Relaxed structures: BeI2

The amount of B in BeI2 was varied, by putting it in place of one Be atom in cells of 30 and 12 atoms. In each cell the atoms and the lattice relaxed.

B substituting for Be in BeI2 (Ibam), 10% B, spin-polarized, relaxed in PBE+D3(BJ) (Quantum ESPRESSO):
{"group": "C2", "cell": {"a": 18.704, "b": 11.22, "c": 13.24, "beta": 134.54}, "sites": [["B", "2b", 0, 0.9, 0.5], ["Be", "2a", 0, 0.9014, 0], ["Be", "4c", 0.0988, 0.399, 0.8976], ["Be", "4c", 0.1004, 0.3998, 0.4014], ["Be", "4c", 0.1998, 0.901, 0.2995], ["Be", "4c", 0.2031, 0.8995, 0.8046], ["I", "4c", 0.0449, 0.5196, 0.7035], ["I", "4c", 0.0462, 0.2789, 0.2071], ["I", "4c", 0.0543, 0.7818, 0.1952], ["I", "4c", 0.056, 0.0177, 0.6953], ["I", "4c", 0.1449, 0.7822, 0.6057], ["I", "4c", 0.1454, 0.021, 0.1046], ["I", "4c", 0.1524, 0.5184, 0.0926], ["I", "4c", 0.1555, 0.2805, 0.5971], ["I", "4c", 0.2442, 0.2796, 0.0021], ["I", "4c", 0.245, 0.5202, 0.5046]]}

B substituting for Be in BeI2 (Ibam), 25% B, spin-polarized, relaxed in PBE+D3(BJ) (Quantum ESPRESSO):
12
Lattice="-2.9877 -2.9096 5.581 -2.9877 -2.9096 -5.581 5.9797 -5.8217 0" pbc="T T T"
I 2.985 -7.4 -4.261
I 0.011 -7.152 -1.363
I 2.982 -4.489 -1.363
I -3 -4.493 -1.302
B -4.481 -5.82 0.021
Be -1.455 -5.821 -0.003
Be 1.497 -5.821 -0.009
Be 4.448 -5.82 -0.003
I -2.979 -7.151 1.32
I 2.978 -7.162 1.343
I 0.015 -4.479 1.343
I -2.974 -4.236 4.279
